Relaxed structures: Ti4Co7Ge6

In Ti4Co7Ge6, one Co atom in 14 (4-fold site) was replaced by Zn or Au. All runs used one cell of 34 atoms, in which the atoms and the lattice relaxed.

Ti4Co7Ge6 (Im-3m), relaxed in HSE12:
{"group": "Im-3m", "cell": {"a": 7.533}, "sites": [["Co", "2a", 0, 0, 0], ["Co", "12d", 0, 0.25, 0.5], ["Ge", "12e", 0, 0, 0.3142], ["Ti", "8c", 0.25, 0.25, 0.25]]}

Zn substituting for Co (4-fold site) in Ti4Co7Ge6 (Im-3m), 1 in 14, relaxed in r2SCAN:
{"group": "P-4m2", "cell": {"a": 7.617, "c": 7.617}, "sites": [["Co", "1a", 0, 0, 0], ["Co", "1b", 0.5, 0.5, 0], ["Co", "1c", 0.5, 0.5, 0.5], ["Co", "2g", 0, 0.5, 0.2503], ["Co", "4j", 0, 0.2489, 0.753], ["Co", "4k", 0.2494, 0.5, 0.7516], ["Ge", "2g", 0, 0.5, 0.5654], ["Ge", "2g", 0, 0.5, 0.9367], ["Ge", "4j", 0, 0.1931, 0.2425], ["Ge", "4k", 0.3142, 0.5, 0.2514], ["Ti", "4h", 0.2523, 0.2523, 0], ["Ti", "4i", 0.2521, 0.2521, 0.5], ["Zn", "1d", 0, 0, 0.5]]}

Zn substituting for Co (4-fold site) in Ti4Co7Ge6 (Im-3m), 1 in 14, relaxed in PBEsol:
{"group": "P-4m2", "cell": {"a": 7.584, "c": 7.587}, "sites": [["Co", "1a", 0, 0, 0], ["Co", "1b", 0.5, 0.5, 0], ["Co", "1c", 0.5, 0.5, 0.5], ["Co", "2g", 0, 0.5, 0.2503], ["Co", "4j", 0, 0.2487, 0.752], ["Co", "4k", 0.2495, 0.5, 0.7509], ["Ge", "2g", 0, 0.5, 0.5638], ["Ge", "2g", 0, 0.5, 0.9373], ["Ge", "4j", 0, 0.1937, 0.2419], ["Ge", "4k", 0.313, 0.5, 0.2511], ["Ti", "4h", 0.2524, 0.2524, 0], ["Ti", "4i", 0.2524, 0.2524, 0.5], ["Zn", "1d", 0, 0, 0.5]]}

Zn substituting for Co (4-fold site) in Ti4Co7Ge6 (Im-3m), 1 in 14, relaxed in HSE06:
{"group": "P-4m2", "cell": {"a": 7.587, "c": 7.574}, "sites": [["Co", "1a", 0, 0, 0], ["Co", "1b", 0.5, 0.5, 0], ["Co", "1c", 0.5, 0.5, 0.5], ["Co", "2g", 0, 0.5, 0.2519], ["Co", "4j", 0, 0.2501, 0.7568], ["Co", "4k", 0.2493, 0.5, 0.7536], ["Ge", "2g", 0, 0.5, 0.5679], ["Ge", "2g", 0, 0.5, 0.9389], ["Ge", "4j", 0, 0.1936, 0.2432], ["Ge", "4k", 0.3147, 0.5, 0.2528], ["Ti", "4h", 0.2521, 0.2521, 0], ["Ti", "4i", 0.25, 0.25, 0.5], ["Zn", "1d", 0, 0, 0.5]]}

Au substituting for Co (4-fold site) in Ti4Co7Ge6 (Im-3m), 1 in 14, relaxed in r2SCAN:
{"group": "P-4m2", "cell": {"a": 7.632, "c": 7.682}, "sites": [["Au", "1d", 0, 0, 0.5], ["Co", "1a", 0, 0, 0], ["Co", "1b", 0.5, 0.5, 0], ["Co", "1c", 0.5, 0.5, 0.5], ["Co", "2g", 0, 0.5, 0.2506], ["Co", "4j", 0, 0.2505, 0.7546], ["Co", "4k", 0.25, 0.5, 0.7503], ["Ge", "2g", 0, 0.5, 0.5654], ["Ge", "2g", 0, 0.5, 0.9357], ["Ge", "4j", 0, 0.1941, 0.2351], ["Ge", "4k", 0.3146, 0.5, 0.2484], ["Ti", "4h", 0.2536, 0.2536, 0], ["Ti", "4i", 0.2589, 0.2589, 0.5]]}

Au substituting for Co (4-fold site) in Ti4Co7Ge6 (Im-3m), 1 in 14, relaxed in PBEsol:
{"group": "P-4m2", "cell": {"a": 7.6, "c": 7.647}, "sites": [["Au", "1d", 0, 0, 0.5], ["Co", "1a", 0, 0, 0], ["Co", "1b", 0.5, 0.5, 0], ["Co", "1c", 0.5, 0.5, 0.5], ["Co", "2g", 0, 0.5, 0.2507], ["Co", "4j", 0, 0.2504, 0.754], ["Co", "4k", 0.25, 0.5, 0.7499], ["Ge", "2g", 0, 0.5, 0.5641], ["Ge", "2g", 0, 0.5, 0.9367], ["Ge", "4j", 0, 0.1949, 0.2349], ["Ge", "4k", 0.3135, 0.5, 0.2485], ["Ti", "4h", 0.2537, 0.2537, 0], ["Ti", "4i", 0.2585, 0.2585, 0.5]]}

Au substituting for Co (4-fold site) in Ti4Co7Ge6 (Im-3m), 1 in 14, relaxed in HSE06:
{"group": "P-4m2", "cell": {"a": 7.58, "c": 7.685}, "sites": [["Au", "1d", 0, 0, 0.5], ["Co", "1a", 0, 0, 0], ["Co", "1b", 0.5, 0.5, 0], ["Co", "1c", 0.5, 0.5, 0.5], ["Co", "2g", 0, 0.5, 0.2534], ["Co", "4j", 0, 0.252, 0.7601], ["Co", "4k", 0.2474, 0.5, 0.7569], ["Ge", "2g", 0, 0.5, 0.5698], ["Ge", "2g", 0, 0.5, 0.9405], ["Ge", "4j", 0, 0.1939, 0.2366], ["Ge", "4k", 0.3153, 0.5, 0.2498], ["Ti", "4h", 0.2537, 0.2537, 0], ["Ti", "4i", 0.2598, 0.2598, 0.5]]}

Au substituting for Co (4-fold site) in Ti4Co7Ge6 (Im-3m), 1 in 14, relaxed in HSE12:
{"group": "P-4m2", "cell": {"a": 7.56, "c": 7.674}, "sites": [["Au", "1d", 0, 0, 0.5], ["Co", "1a", 0, 0, 0], ["Co", "1b", 0.5, 0.5, 0], ["Co", "1c", 0.5, 0.5, 0.5], ["Co", "2g", 0, 0.5, 0.2548], ["Co", "4j", 0, 0.2532, 0.7615], ["Co", "4k", 0.2458, 0.5, 0.7587], ["Ge", "2g", 0, 0.5, 0.5708], ["Ge", "2g", 0, 0.5, 0.9423], ["Ge", "4j", 0, 0.1939, 0.237], ["Ge", "4k", 0.3156, 0.5, 0.2501], ["Ti", "4h", 0.2535, 0.2535, 0], ["Ti", "4i", 0.2608, 0.2608, 0.5]]}
